Relaxed structures: TiTaCo2

One point defect at a time was put into TiTaCo2: Co vacancy; Ta vacancy; Ti-on-Ta antisite. The perfect cell has 32 atoms. Its lattice was held, and the atoms relaxed.

TiTaCo2 (P4/mmm), relaxed in r2SCAN+rVV10:
{"group": "P4/mmm", "cell": {"a": 2.821, "c": 6.601}, "sites": [["Co", "2h", 0.5, 0.5, 0.2197], ["Ta", "1b", 0, 0, 0.5], ["Ti", "1a", 0, 0, 0]]}

A neutral Co vacancy in TiTaCo2 (P4/mmm), 32-atom cell, relaxed in r2SCAN:
{"group": "I4mm", "cell": {"a": 8.001, "c": 13.239}, "sites": [["Co", "2a", 0, 0, 0.38], ["Co", "2a", 0, 0, 0.6087], ["Co", "2a", 0, 0, 0.8898], ["Co", "4b", 0, 0.5, 0.1082], ["Co", "4b", 0, 0.5, 0.3921], ["Co", "8c", 0.2448, 0.2448, 0.6103], ["Co", "8c", 0.2486, 0.2486, 0.8904], ["Ta", "8d", 0, 0.2498, 0.7506], ["Ta", "8d", 0, 0.2529, 0.2474], ["Ti", "8d", 0, 0.2429, 0.0069], ["Ti", "8d", 0, 0.2501, 0.497]]}

A neutral Co vacancy in TiTaCo2 (P4/mmm), 32-atom cell, relaxed in PBEsol:
{"group": "I4mm", "cell": {"a": 7.985, "c": 13.087}, "sites": [["Co", "2a", 0, 0, 0.3797], ["Co", "2a", 0, 0, 0.6095], ["Co", "2a", 0, 0, 0.889], ["Co", "4b", 0, 0.5, 0.1084], ["Co", "4b", 0, 0.5, 0.3917], ["Co", "8c", 0.2446, 0.2446, 0.6109], ["Co", "8c", 0.2485, 0.2485, 0.8901], ["Ta", "8d", 0, 0.2503, 0.7508], ["Ta", "8d", 0, 0.2525, 0.2474], ["Ti", "8d", 0, 0.2432, 0.0069], ["Ti", "8d", 0, 0.25, 0.4967]]}

A neutral Co vacancy in TiTaCo2 (P4/mmm), 32-atom cell, relaxed in r2SCAN+rVV10:
{"group": "I4mm", "cell": {"a": 7.978, "c": 13.201}, "sites": [["Co", "2a", 0, 0, 0.3802], ["Co", "2a", 0, 0, 0.6089], ["Co", "2a", 0, 0, 0.8895], ["Co", "4b", 0, 0.5, 0.1082], ["Co", "4b", 0, 0.5, 0.392], ["Co", "8c", 0.2447, 0.2447, 0.6103], ["Co", "8c", 0.2487, 0.2487, 0.8903], ["Ta", "8d", 0, 0.25, 0.7507], ["Ta", "8d", 0, 0.2527, 0.2473], ["Ti", "8d", 0, 0.2427, 0.007], ["Ti", "8d", 0, 0.2501, 0.497]]}

A neutral Ta vacancy in TiTaCo2 (P4/mmm), 32-atom cell, relaxed in r2SCAN:
{"group": "I4/mmm", "cell": {"a": 8.001, "c": 13.239}, "sites": [["Co", "16n", 0, 0.2477, 0.3661], ["Co", "16n", 0, 0.2544, 0.1399], ["Ta", "2b", 0, 0, 0.5], ["Ta", "4c", 0, 0.5, 0], ["Ta", "8h", 0.2314, 0.2314, 0], ["Ti", "4d", 0, 0.5, 0.25], ["Ti", "4e", 0, 0, 0.247], ["Ti", "8f", 0.25, 0.25, 0.25]]}

A neutral Ta vacancy in TiTaCo2 (P4/mmm), 32-atom cell, relaxed in PBEsol:
{"group": "I4/mmm", "cell": {"a": 7.985, "c": 13.087}, "sites": [["Co", "16n", 0, 0.2475, 0.3671], ["Co", "16n", 0, 0.2535, 0.1394], ["Ta", "2b", 0, 0, 0.5], ["Ta", "4c", 0, 0.5, 0], ["Ta", "8h", 0.2321, 0.2321, 0], ["Ti", "4d", 0, 0.5, 0.25], ["Ti", "4e", 0, 0, 0.2477], ["Ti", "8f", 0.25, 0.25, 0.25]]}

A neutral Ta vacancy in TiTaCo2 (P4/mmm), 32-atom cell, relaxed in r2SCAN+rVV10:
{"group": "I4/mmm", "cell": {"a": 7.978, "c": 13.201}, "sites": [["Co", "16n", 0, 0.2479, 0.3662], ["Co", "16n", 0, 0.2539, 0.1399], ["Ta", "2b", 0, 0, 0.5], ["Ta", "4c", 0, 0.5, 0], ["Ta", "8h", 0.231, 0.231, 0], ["Ti", "4d", 0, 0.5, 0.25], ["Ti", "4e", 0, 0, 0.2472], ["Ti", "8f", 0.25, 0.25, 0.25]]}

A neutral Ti-on-Ta antisite in TiTaCo2 (P4/mmm), 32-atom cell, relaxed in r2SCAN:
{"group": "I4/mmm", "cell": {"a": 8.001, "c": 13.239}, "sites": [["Co", "16n", 0, 0.2501, 0.1388], ["Co", "16n", 0, 0.2501, 0.3595], ["Ta", "2b", 0, 0, 0.5], ["Ta", "4c", 0, 0.5, 0], ["Ta", "8h", 0.2485, 0.2485, 0.5], ["Ti", "2a", 0, 0, 0], ["Ti", "4d", 0, 0.5, 0.25], ["Ti", "4e", 0, 0, 0.2489], ["Ti", "8f", 0.25, 0.25, 0.25]]}

A neutral Ti-on-Ta antisite in TiTaCo2 (P4/mmm), 32-atom cell, relaxed in PBEsol:
{"group": "I4/mmm", "cell": {"a": 7.985, "c": 13.087}, "sites": [["Co", "16n", 0, 0.2498, 0.1382], ["Co", "16n", 0, 0.25, 0.3602], ["Ta", "2b", 0, 0, 0.5], ["Ta", "4c", 0, 0.5, 0], ["Ta", "8h", 0.2491, 0.2491, 0.5], ["Ti", "2a", 0, 0, 0], ["Ti", "4d", 0, 0.5, 0.25], ["Ti", "4e", 0, 0, 0.2489], ["Ti", "8f", 0.25, 0.25, 0.25]]}

A neutral Ti-on-Ta antisite in TiTaCo2 (P4/mmm), 32-atom cell, relaxed in r2SCAN+rVV10:
{"group": "I4/mmm", "cell": {"a": 7.978, "c": 13.201}, "sites": [["Co", "16n", 0, 0.25, 0.1388], ["Co", "16n", 0, 0.2501, 0.3596], ["Ta", "2b", 0, 0, 0.5], ["Ta", "4c", 0, 0.5, 0], ["Ta", "8h", 0.2486, 0.2486, 0.5], ["Ti", "2a", 0, 0, 0], ["Ti", "4d", 0, 0.5, 0.25], ["Ti", "4e", 0, 0, 0.2489], ["Ti", "8f", 0.25, 0.25, 0.25]]}
